Computed properties of Rb3GaP2 (C2/c)

Rb3GaP2 was built from K3GaP2 (C2/c; itself made from K3BP2 by substitution) by replacing K by Rb.

Method
PBE: plane-wave DFT (VASP), gave the structure
PBE0@PBE: hybrid DFT (GPAW), at the PBE geometry
PET-OMat-S: machine-learned potential, relaxed for itself

Computing times, on virtual CPUs of a shared server
Method | k-points | One run
PBE (VASP) | 4×4×3 | not given
PBE0@PBE (GPAW) | 2×2×2 | 71 s on 4 CPUs
PET-OMat-S | n/a | under 1 s on 1 CPU
One run is the wall time to compute the 12-atom cell from scratch, at fixed geometry with those k-points, plus any analysis of its bands, orbitals and charges, which differs between methods.

The formation energy's elemental references include orthorhombic P. In PBE, the valence edge lies off the points of symmetry and was only roughly located, which at times puts the hole mass 10% or more off.

Structure
The crystal is monoclinic (C2/c). Its primitive cell in POSCAR format:
Rb3GaP2
1.0
6.7574 -4.6332 0.8232
6.7574 4.6332 0.8232
-3.1549 0 7.6912
P Rb Ga
4 6 2
Direct
0.8579 0.4175 0.6655
0.5825 0.1421 0.8345
0.4175 0.8579 0.1655
0.1421 0.5825 0.3345
0.3568 0.6432 0.75
0.6432 0.3568 0.25
0.1965 0.2404 0.9897
0.7596 0.8035 0.5103
0.8035 0.7596 0.0103
0.2404 0.1965 0.4897
0.7337 0.2663 0.75
0.2663 0.7337 0.25

Properties
Band gap (eV): PBE gives 1.10, PBE0@PBE gives 2.40
Formation energy (eV/atom): PBE gives −0.374, PET-OMat-S gives −0.369
Volume per atom (Å³): PBE gives 42.14, PET-OMat-S gives 42.35
Bulk modulus (GPa): PET-OMat-S gives 12
Harmonic-mean electron mass (m_e): PBE gives 0.322
Harmonic-mean hole mass (m_e): PBE gives 1.85

In PBE the gap is indirect; the valence edge is mainly P p; the conduction edge is mainly P s and Rb s.

Stability
At 0 K, PET-OMat-S finds no imaginary vibration at the zone centre.